Relaxed structures: HfTi2Ga2

The amount of Hg in HfTi2Ga2 was varied, by putting it in place of one Ga atom in cells of 40, 20 and 10 atoms. In each cell the atoms and the lattice relaxed.

HfTi2Ga2 (P4/mbm), relaxed in PBEsol:
{"group": "P4/mbm", "cell": {"a": 7.212, "c": 3.21}, "sites": [["Ga", "4g", 0.1231, 0.3769, 0], ["Hf", "2a", 0, 0, 0], ["Ti", "4h", 0.1766, 0.6766, 0.5]]}

HfTi2Ga2 (P4/mbm), relaxed in HSE06:
{"group": "P4/mbm", "cell": {"a": 7.277, "c": 3.233}, "sites": [["Ga", "4g", 0.1235, 0.3765, 0], ["Hf", "2a", 0, 0, 0], ["Ti", "4h", 0.1758, 0.6758, 0.5]]}

HfTi2Ga2 (P4/mbm), relaxed in HISS:
{"group": "P4/mbm", "cell": {"a": 7.245, "c": 3.229}, "sites": [["Ga", "4g", 0.1236, 0.3764, 0], ["Hf", "2a", 0, 0, 0], ["Ti", "4h", 0.1754, 0.6754, 0.5]]}

Hg substituting for Ga in HfTi2Ga2 (P4/mbm), 6.25% Hg, relaxed in r2SCAN (doubtful: the cells may differ in a second way, such as a distortion that only some of them made, so their differences needn't come from the stated change):
40
Lattice="7.27 0.0055 6.5196 0.0055 7.27 6.5196 -0.0006 -7.2651 6.5141" pbc="T T T"
Hf 0.011 -0.012 3.272
Ga 2.744 -0.893 3.432
Ti 1.079 -2.559 4.814
Ti 2.241 1.508 4.856
Hg 2.717 -0.92 6.208
Ga 4.571 0.934 6.295
Ga 0.892 -4.527 6.719
Ga 0.913 2.743 6.714
Ti 2.487 -6.105 8.143
Ti 1.418 -2.22 8.209
Ti 4.826 -1.09 8.152
Ti 2.547 1.188 8.152
Ti 5.834 2.196 8.153
Ti 1.418 5.045 8.186
Ga 0.875 -4.542 9.567
Ga 6.343 -2.747 9.551
Ga 0.891 2.706 9.551
Hf 3.625 -3.624 9.75
Hf 0.013 -0.013 9.75
Hf 3.631 3.643 9.791
Ga 4.543 -6.359 9.958
Ga 2.757 -0.88 9.976
Ga 4.541 0.904 9.999
Ti 6.133 -4.769 11.392
Ti 1.156 -2.481 11.366
Ti 5.078 -1.429 11.422
Ti 2.209 1.441 11.422
Ti 6.126 2.489 11.438
Ti 5.15 5.874 11.375
Ga 2.73 -0.907 12.848
Ga 4.517 0.88 12.838
Hf 3.645 -3.621 13.037
Hf 0.016 0.008 13.037
Hf 7.217 0.023 13.046
Hf 3.661 3.579 13.046
Ga 6.381 -2.74 13.239
Ga 6.386 4.546 13.234
Ti 5.851 2.213 14.622
Ti 4.802 -1.145 14.663
Ga 6.366 -2.757 16.087

Hg substituting for Ga in HfTi2Ga2 (P4/mbm), 6.25% Hg, relaxed in PBEsol (doubtful: the cells may differ in a second way, such as a distortion that only some of them made, so their differences needn't come from the stated change):
40
Lattice="7.2297 0.0058 6.4418 0.0058 7.2297 6.4418 -0.0025 -7.2264 6.4381" pbc="T T T"
Hf 0.011 -0.012 3.235
Ga 2.729 -0.888 3.386
Ti 1.078 -2.539 4.764
Ti 2.242 1.498 4.797
Hg 2.706 -0.911 6.144
Ga 4.548 0.931 6.23
Hf 0.008 -7.225 6.447
Ga 0.882 -4.504 6.636
Ga 0.908 2.726 6.626
Ti 2.461 -6.069 8.045
Ti 1.405 -2.212 8.103
Ti 4.805 -1.089 8.057
Ti 2.528 1.188 8.057
Ti 5.805 2.188 8.068
Ti 1.409 5.016 8.083
Ga 6.31 -2.732 9.442
Ga 0.885 2.693 9.442
Ga 0.87 -4.516 9.464
Hf 3.603 -3.606 9.628
Hf 0.011 -0.014 9.628
Hf 3.611 3.624 9.677
Ga 4.518 -6.323 9.826
Ga 2.74 -0.877 9.852
Ga 4.514 0.897 9.881
Ti 1.156 -2.461 11.239
Ti 5.121 5.855 11.239
Ti 6.09 -4.751 11.254
Ti 5.043 -1.429 11.286
Ti 2.188 1.426 11.286
Ti 6.086 2.469 11.301
Ga 2.715 -0.902 12.701
Ga 4.489 0.872 12.687
Hf 3.622 -3.603 12.889
Hf 7.177 0.022 12.891
Hf 3.639 3.56 12.891
Ga 6.343 -2.73 13.078
Ga 6.348 4.521 13.068
Ti 5.821 2.204 14.44
Ti 4.778 -1.15 14.487
Ga 6.331 -2.741 15.906

Hg substituting for Ga in HfTi2Ga2 (P4/mbm), 6.25% Hg, relaxed in HSE06 (doubtful: the cells may differ in a second way, such as a distortion that only some of them made, so their differences needn't come from the stated change):
40
Lattice="7.2795 0.0127 6.5389 0.0127 7.2795 6.5389 0.0019 -7.2649 6.5226" pbc="T T T"
Hf 0.016 -0.027 3.272
Ga 2.756 -0.882 3.444
Ti 1.072 -2.567 4.78
Ti 2.228 1.524 4.854
Hg 2.711 -0.928 6.192
Ga 4.563 0.924 6.271
Hf 0.011 -7.251 6.529
Ga 0.914 -4.511 6.746
Ga 0.939 2.76 6.745
Ti 5.812 2.174 8.115
Ti 2.516 -6.106 8.161
Ti 4.815 -1.049 8.16
Ti 2.59 1.177 8.16
Ti 1.448 -2.191 8.278
Ti 1.422 5.05 8.267
Ga 0.859 -4.56 9.556
Ga 6.326 -2.745 9.564
Ga 0.893 2.687 9.564
Hf 3.617 -3.619 9.768
Hf 0.019 -0.021 9.768
Hf 3.624 3.657 9.811
Ga 4.565 -6.34 10
Ga 2.778 -0.861 10.027
Ga 4.563 0.924 10.048
Ti 1.15 -2.488 11.34
Ti 5.175 5.869 11.393
Ti 6.158 -4.748 11.457
Ti 5.096 -1.412 11.471
Ti 2.227 1.458 11.471
Ti 6.155 2.517 11.514
Ga 2.726 -0.913 12.879
Ga 4.529 0.891 12.865
Hf 3.667 -3.615 13.068
Hf 7.231 0.045 13.09
Hf 3.683 3.592 13.09
Ga 6.407 -2.712 13.285
Ga 6.411 4.58 13.284
Ti 5.865 2.226 14.626
Ti 4.812 -1.109 14.7
Ga 6.358 -2.766 16.095

Hg substituting for Ga in HfTi2Ga2 (P4/mbm), 6.25% Hg, relaxed in HISS (doubtful: the cells may differ in a second way, such as a distortion that only some of them made, so their differences needn't come from the stated change):
40
Lattice="7.2244 0.0115 6.5706 0.0115 7.2244 6.5706 0.002 -7.2109 6.5554" pbc="T T T"
Hf 0.012 -0.021 3.293
Ga 2.732 -0.879 3.48
Ti 1.041 -2.57 4.81
Ti 2.164 1.532 4.895
Hg 2.695 -0.916 6.193
Ga 4.538 0.926 6.272
Hf 0.015 -7.202 6.561
Ga 0.901 -4.483 6.81
Ga 0.921 2.739 6.824
Ti 2.531 -6.091 8.186
Ti 4.751 -1.018 8.199
Ti 2.594 1.139 8.199
Ti 5.745 2.133 8.179
Ti 1.46 -2.151 8.315
Ti 1.433 5.035 8.303
Ga 0.866 -4.527 9.557
Ga 6.284 -2.714 9.58
Ga 0.897 2.672 9.58
Hf 3.597 -3.598 9.816
Hf 0.014 -0.015 9.816
Hf 3.603 3.625 9.863
Ga 4.519 -6.305 10.098
Ga 2.752 -0.859 10.107
Ga 4.525 0.914 10.135
Ti 1.11 -2.502 11.391
Ti 6.137 -4.687 11.486
Ti 5.075 -1.423 11.531
Ti 2.188 1.464 11.531
Ti 6.147 2.535 11.534
Ti 5.155 5.777 11.466
Ga 2.702 -0.909 12.899
Ga 4.508 0.897 12.884
Hf 3.634 -3.585 13.131
Hf 7.179 0.037 13.154
Hf 3.649 3.568 13.154
Ga 6.353 -2.699 13.38
Ga 6.362 4.534 13.394
Ti 5.792 2.181 14.741
Ti 4.745 -1.069 14.756
Ga 6.309 -2.734 16.128

Hg substituting for Ga in HfTi2Ga2 (P4/mbm), 12.5% Hg, relaxed in r2SCAN (doubtful: the cells may differ in a second way, such as a distortion that only some of them made, so their differences needn't come from the stated change):
20
Lattice="-0.0065 -0.0065 6.5283 7.296 0.0084 -0.0073 0.0084 7.296 -0.0073" pbc="T T T"
Ga 4.552 0.93 0.24
Hg 2.706 6.371 0.294
Ti 6.147 2.526 1.623
Ti 5.171 5.879 1.645
Ti 2.204 1.541 1.652
Ti 1.062 4.728 1.727
Ga 4.538 0.917 3.04
Ga 2.749 6.414 3.08
Hf 3.612 3.666 3.27
Hf 7.296 7.286 3.263
Ga 0.848 2.711 3.511
Ga 6.342 4.522 3.504
Ti 1.397 5.063 4.811
Ti 2.544 1.212 4.89
Ti 5.819 2.197 4.921
Ti 4.842 6.218 4.882
Ga 0.878 2.753 6.315
Ga 6.383 4.553 6.308
Hf 7.228 0.025 6.519
Hf 3.647 3.606 6.519

Hg substituting for Ga in HfTi2Ga2 (P4/mbm), 12.5% Hg, relaxed in PBEsol (doubtful: the cells may differ in a second way, such as a distortion that only some of them made, so their differences needn't come from the stated change):
20
Lattice="-0.0053 -0.0053 6.4496 7.2564 0.0076 -0.0059 0.0076 7.2564 -0.0059" pbc="T T T"
Ga 4.527 0.925 0.232
Hg 2.694 6.34 0.291
Ti 2.199 1.53 1.633
Ti 6.108 2.505 1.605
Ti 5.14 5.853 1.627
Ti 1.061 4.708 1.701
Ga 4.516 0.913 3.013
Ga 2.733 6.379 3.046
Hf 3.591 3.646 3.236
Hf 7.256 7.245 3.23
Ga 0.844 2.698 3.462
Ga 6.308 4.498 3.456
Ti 2.521 1.207 4.833
Ti 1.387 5.033 4.763
Ti 4.817 6.175 4.827
Ti 5.794 2.192 4.862
Ga 0.874 2.737 6.246
Ga 6.347 4.528 6.24
Hf 7.191 0.025 6.436
Hf 3.628 3.589 6.436

Hg substituting for Ga in HfTi2Ga2 (P4/mbm), 12.5% Hg, relaxed in HSE06 (doubtful: the cells may differ in a second way, such as a distortion that only some of them made, so their differences needn't come from the stated change):
20
Lattice="-0.0125 -0.0125 6.5323 7.3063 0.0103 -0.014 0.0103 7.3063 -0.014" pbc="T T T"
Hf 7.239 0.036 -0.015
Hf 3.662 3.613 -0.015
Ga 4.549 0.923 0.253
Hg 2.702 6.372 0.278
Ti 6.162 2.536 1.575
Ti 5.179 5.898 1.641
Ti 2.218 1.543 1.655
Ti 1.061 4.731 1.757
Ga 4.553 0.927 3.021
Ga 2.755 6.425 3.064
Hf 3.599 3.669 3.269
Hf 7.305 7.279 3.255
Ga 0.831 2.689 3.519
Ga 6.325 4.511 3.505
Ti 1.395 5.065 4.767
Ti 2.576 1.215 4.884
Ti 4.851 6.256 4.87
Ti 5.811 2.185 4.962
Ga 0.89 2.755 6.311
Ga 6.392 4.57 6.297

Hg substituting for Ga in HfTi2Ga2 (P4/mbm), 12.5% Hg, relaxed in HISS (doubtful: the cells may differ in a second way, such as a distortion that only some of them made, so their differences needn't come from the stated change):
20
Lattice="-0.0106 -0.0106 6.5901 7.2368 0.0064 -0.012 0.0064 7.2368 -0.012" pbc="T T T"
Ga 4.521 0.927 0.286
Hg 2.683 6.32 0.334
Ti 6.137 2.544 1.631
Ti 2.148 1.548 1.662
Ti 5.148 5.791 1.65
Ti 1.02 4.657 1.765
Ga 4.502 0.909 3.004
Ga 2.72 6.357 3.068
Hf 3.573 3.629 3.298
Hf 7.229 7.216 3.286
Ga 0.84 2.673 3.595
Ga 6.273 4.484 3.583
Ti 1.413 5.05 4.828
Ti 2.578 1.16 4.933
Ti 4.76 6.222 4.921
Ti 5.722 2.129 4.965
Ga 0.875 2.73 6.327
Ga 6.33 4.518 6.315
Hf 7.167 0.018 6.575
Hf 3.611 3.574 6.575

Hg substituting for Ga in HfTi2Ga2 (P4/mbm), 25% Hg, relaxed in r2SCAN:
10
Lattice="0 0 3.2426 7.3985 0.046 0 0.046 7.3985 0" pbc="T T T"
Ga 4.65 0.973 0
Ga 0.887 2.739 0
Hf 3.709 3.681 0
Ga 6.461 4.609 0
Hg 2.799 6.476 0
Hf 7.404 7.431 0
Ti 2.507 1.476 1.621
Ti 6.108 2.432 1.621
Ti 1.221 4.898 1.621
Ti 5.198 6.23 1.621

Hg substituting for Ga in HfTi2Ga2 (P4/mbm), 25% Hg, relaxed in PBEsol:
10
Lattice="0 0 3.2009 7.3595 0.0447 0 0.0447 7.3595 0" pbc="T T T"
Ga 4.625 0.967 0
Ga 0.879 2.724 0
Hf 3.687 3.662 0
Ga 6.427 4.581 0
Hg 2.789 6.446 0
Hf 7.364 7.389 0
Ti 2.491 1.467 1.6
Ti 6.073 2.416 1.6
Ti 1.22 4.877 1.6
Ti 5.169 6.193 1.6

Hg substituting for Ga in HfTi2Ga2 (P4/mbm), 25% Hg, relaxed in HSE06:
10
Lattice="0 0 3.2258 7.4252 0.0559 0 0.0559 7.4252 0" pbc="T T T"
Ga 4.668 0.983 0
Ga 0.894 2.739 0
Hf 3.719 3.694 0
Ga 6.48 4.634 0
Hg 2.814 6.499 0
Hf 7.434 7.459 0
Ti 2.545 1.492 1.613
Ti 6.133 2.448 1.613
Ti 1.227 4.912 1.613
Ti 5.233 6.285 1.613

Hg substituting for Ga in HfTi2Ga2 (P4/mbm), 25% Hg, relaxed in HISS:
10
Lattice="0 0 3.2226 7.3932 0.0544 0 0.0544 7.3932 0" pbc="T T T"
Ga 4.648 0.979 0
Ga 0.891 2.727 0
Hf 3.702 3.676 0
Ga 6.45 4.615 0
Hg 2.8 6.469 0
Hf 7.4 7.426 0
Ti 2.536 1.483 1.611
Ti 6.111 2.441 1.611
Ti 1.215 4.885 1.611
Ti 5.207 6.26 1.611
